Relaxed structures: In6Al2P5As3

In In6Al2P5As3, every P atom was replaced by N or Sb. Each began in the structure of In6Al2P5As3, and the atoms and the lattice relaxed within its symmetry.

In6Al2P5As3 (Cm), relaxed in PBEsol:
{"group": "Cm", "cell": {"a": 13.709, "b": 4.132, "c": 14.334, "beta": 100.13}, "sites": [["Al", "2a", 0.0033, 0.5, 0.2493], ["Al", "2a", 0.2402, 0, 0.3672], ["As", "2a", 0.1853, 0, 0.5204], ["As", "2a", 0.1933, 0, 0.0361], ["As", "2a", 0.4229, 0, 0.3907], ["In", "2a", 0.0024, 0.5, 0.7503], ["In", "2a", 0.251, 0.5, 0.6227], ["In", "2a", 0.2542, 0, 0.8733], ["In", "2a", 0.2581, 0.5, 0.1385], ["In", "2a", 0.4909, 0.5, 0.4939], ["In", "2a", 0.4996, 0.5, 0.006], ["P", "2a", 0.1805, 0.5, 0.2889], ["P", "2a", 0.1901, 0.5, 0.7796], ["P", "2a", 0.4388, 0.5, 0.6555], ["P", "2a", 0.4415, 0, 0.9084], ["P", "2a", 0.448, 0.5, 0.169]]}

In6Al2P5As3 (Cm), relaxed in r2SCAN+SOC:
{"group": "Cm", "cell": {"a": 13.754, "b": 4.143, "c": 14.397, "beta": 100.07}, "sites": [["Al", "2a", 0.0032, 0.5, 0.2498], ["Al", "2a", 0.2403, 0, 0.3674], ["As", "2a", 0.1854, 0, 0.5201], ["As", "2a", 0.1935, 0, 0.0361], ["As", "2a", 0.4227, 0, 0.3907], ["In", "2a", 0.0023, 0.5, 0.7503], ["In", "2a", 0.2508, 0.5, 0.6224], ["In", "2a", 0.2542, 0, 0.8734], ["In", "2a", 0.258, 0.5, 0.1384], ["In", "2a", 0.491, 0.5, 0.4937], ["In", "2a", 0.4999, 0.5, 0.0062], ["P", "2a", 0.1803, 0.5, 0.2891], ["P", "2a", 0.19, 0.5, 0.7794], ["P", "2a", 0.4387, 0.5, 0.6553], ["P", "2a", 0.4415, 0, 0.9085], ["P", "2a", 0.4483, 0.5, 0.1692]]}

In6Al2P5As3 (Cm), relaxed in HSE06:
{"group": "Cm", "cell": {"a": 13.752, "b": 4.143, "c": 14.39, "beta": 100.09}, "sites": [["Al", "2a", 0.0032, 0.5, 0.2496], ["Al", "2a", 0.2402, 0, 0.3674], ["As", "2a", 0.1854, 0, 0.5203], ["As", "2a", 0.1934, 0, 0.0361], ["As", "2a", 0.4229, 0, 0.3909], ["In", "2a", 0.0024, 0.5, 0.7503], ["In", "2a", 0.251, 0.5, 0.6225], ["In", "2a", 0.2542, 0, 0.8734], ["In", "2a", 0.258, 0.5, 0.1384], ["In", "2a", 0.491, 0.5, 0.4938], ["In", "2a", 0.4998, 0.5, 0.006], ["P", "2a", 0.1804, 0.5, 0.2889], ["P", "2a", 0.1901, 0.5, 0.7795], ["P", "2a", 0.4388, 0.5, 0.6554], ["P", "2a", 0.4414, 0, 0.9085], ["P", "2a", 0.4481, 0.5, 0.169]]}

In6Al2N5As3 (Cm), relaxed in PBEsol:
{"group": "Cm", "cell": {"a": 12.486, "b": 3.575, "c": 13.065, "beta": 101.92}, "sites": [["Al", "2a", 0.0148, 0.5, 0.2217], ["Al", "2a", 0.2051, 0, 0.3385], ["As", "2a", 0.1768, 0, 0.517], ["As", "2a", 0.2009, 0, 0.0408], ["As", "2a", 0.4061, 0, 0.3675], ["In", "2a", 0.0123, 0.5, 0.7604], ["In", "2a", 0.2629, 0, 0.8654], ["In", "2a", 0.2645, 0.5, 0.648], ["In", "2a", 0.2903, 0.5, 0.1732], ["In", "2a", 0.4707, 0.5, 0.5158], ["In", "2a", 0.4876, 0.5, 0.9977], ["N", "2a", 0.1653, 0.5, 0.2806], ["N", "2a", 0.1921, 0.5, 0.7837], ["N", "2a", 0.441, 0, 0.9025], ["N", "2a", 0.4421, 0.5, 0.6735], ["N", "2a", 0.4674, 0.5, 0.1637]]}

In6Al2N5As3 (Cm), relaxed in HSE06:
{"group": "Cm", "cell": {"a": 12.421, "b": 3.627, "c": 12.985, "beta": 102.09}, "sites": [["Al", "2a", 0.0137, 0.5, 0.2238], ["Al", "2a", 0.2055, 0, 0.3379], ["As", "2a", 0.1789, 0, 0.5178], ["As", "2a", 0.2003, 0, 0.0401], ["As", "2a", 0.4072, 0, 0.3709], ["In", "2a", 0.0127, 0.5, 0.7605], ["In", "2a", 0.2621, 0, 0.8646], ["In", "2a", 0.2648, 0.5, 0.6462], ["In", "2a", 0.2864, 0.5, 0.1685], ["In", "2a", 0.4721, 0.5, 0.5156], ["In", "2a", 0.487, 0.5, 0.9983], ["N", "2a", 0.1659, 0.5, 0.2794], ["N", "2a", 0.1934, 0.5, 0.7835], ["N", "2a", 0.4408, 0, 0.9032], ["N", "2a", 0.4438, 0.5, 0.6746], ["N", "2a", 0.4652, 0.5, 0.1649]]}

In6Al2Sb5As3 (Cm), relaxed in PBEsol:
{"group": "Cm", "cell": {"a": 14.625, "b": 4.436, "c": 15.339, "beta": 99.9}, "sites": [["Al", "2a", 0.2547, 0, 0.379], ["Al", "2a", 0.4977, 0, 0.2633], ["As", "2a", 0.1852, 0, 0.516], ["As", "2a", 0.1944, 0, 0.038], ["As", "2a", 0.429, 0, 0.3993], ["In", "2a", 0.0002, 0, 0.4823], ["In", "2a", 0.0126, 0, 0.0107], ["In", "2a", 0.2398, 0.5, 0.6077], ["In", "2a", 0.248, 0, 0.8822], ["In", "2a", 0.2497, 0.5, 0.1285], ["In", "2a", 0.4949, 0, 0.7464], ["Sb", "2a", 0.1853, 0.5, 0.2929], ["Sb", "2a", 0.1878, 0.5, 0.7769], ["Sb", "2a", 0.434, 0.5, 0.6434], ["Sb", "2a", 0.4416, 0, 0.9122], ["Sb", "2a", 0.445, 0.5, 0.1713]]}

In6Al2Sb5As3 (Cm), relaxed in r2SCAN+SOC:
{"group": "Cm", "cell": {"a": 14.676, "b": 4.453, "c": 15.409, "beta": 99.85}, "sites": [["Al", "2a", 0.2546, 0, 0.379], ["Al", "2a", 0.4976, 0, 0.2634], ["As", "2a", 0.1852, 0, 0.5157], ["As", "2a", 0.1944, 0, 0.0379], ["As", "2a", 0.4288, 0, 0.3988], ["In", "2a", 0.0126, 0, 0.0108], ["In", "2a", 0.2399, 0.5, 0.6077], ["In", "2a", 0.2482, 0, 0.8822], ["In", "2a", 0.2497, 0.5, 0.1285], ["In", "2a", 0.495, 0, 0.7464], ["In", "2a", 0.5, 0.5, 0.4824], ["Sb", "2a", 0.1852, 0.5, 0.2929], ["Sb", "2a", 0.1879, 0.5, 0.7769], ["Sb", "2a", 0.434, 0.5, 0.6435], ["Sb", "2a", 0.4418, 0, 0.9123], ["Sb", "2a", 0.4452, 0.5, 0.1715]]}

In6Al2Sb5As3 (Cm), relaxed in HSE06:
{"group": "Cm", "cell": {"a": 14.673, "b": 4.45, "c": 15.393, "beta": 99.85}, "sites": [["Al", "2a", 0.2544, 0, 0.379], ["Al", "2a", 0.4977, 0, 0.2631], ["As", "2a", 0.1853, 0, 0.5161], ["As", "2a", 0.1941, 0, 0.0378], ["As", "2a", 0.429, 0, 0.3989], ["In", "2a", 0.0124, 0, 0.0105], ["In", "2a", 0.2402, 0.5, 0.6081], ["In", "2a", 0.2483, 0, 0.882], ["In", "2a", 0.2497, 0.5, 0.1285], ["In", "2a", 0.4951, 0, 0.7465], ["In", "2a", 0.5, 0.5, 0.4825], ["Sb", "2a", 0.1852, 0.5, 0.2928], ["Sb", "2a", 0.1878, 0.5, 0.777], ["Sb", "2a", 0.4341, 0.5, 0.6437], ["Sb", "2a", 0.4417, 0, 0.9122], ["Sb", "2a", 0.445, 0.5, 0.1713]]}
